Relaxed structures: Co2GaSn

Films of Co2GaSn with (110) faces were cut to different thicknesses. Each has the bulk's composition, and bare surfaces. The in-plane lattice was held at the bulk's, and all atoms relaxed.

The (110) surface of Co2GaSn (P4/mmm), 4.3 Å film, spin-polarized, relaxed in PBE (GPAW):
8
Lattice="6.0389 0 0 0 4.2907 0 0 0 15.1451" pbc="T T F"
Sn 3.019 0 6.255
Ga 0 0 6.432
Co 1.426 2.145 6.658
Co 4.612 2.145 6.658
Co 1.426 0 8.487
Co 4.612 0 8.487
Ga 0 2.145 8.713
Sn 3.019 2.145 8.89

The (110) surface of Co2GaSn (P4/mmm), 6.4 Å film, spin-polarized, relaxed in PBE (GPAW):
12
Lattice="6.0389 0 0 0 4.2907 0 0 0 17.2903" pbc="T T F"
Sn 3.019 0 6.192
Ga 0 0 6.526
Co 1.408 2.145 6.66
Co 4.631 2.145 6.66
Co 1.485 0 8.645
Co 4.554 0 8.645
Ga 0 2.145 8.645
Sn 3.019 2.145 8.645
Co 1.408 2.145 10.63
Co 4.631 2.145 10.63
Ga 0 0 10.765
Sn 3.019 0 11.099

The (110) surface of Co2GaSn (P4/mmm), 8.6 Å film, spin-polarized, relaxed in PBE (GPAW):
16
Lattice="6.0389 0 0 0 4.2907 0 0 0 19.4354" pbc="T T F"
Sn 3.019 0 6.154
Ga 0 0 6.528
Co 1.357 2.145 6.654
Co 4.682 2.145 6.654
Sn 3.019 2.145 8.581
Co 1.455 0 8.708
Co 4.584 0 8.708
Ga 0 2.145 8.696
Ga 0 0 10.739
Co 1.455 2.145 10.728
Co 4.584 2.145 10.728
Sn 3.019 0 10.855
Co 1.357 0 12.781
Co 4.682 0 12.781
Ga 0 2.145 12.908
Sn 3.019 2.145 13.281
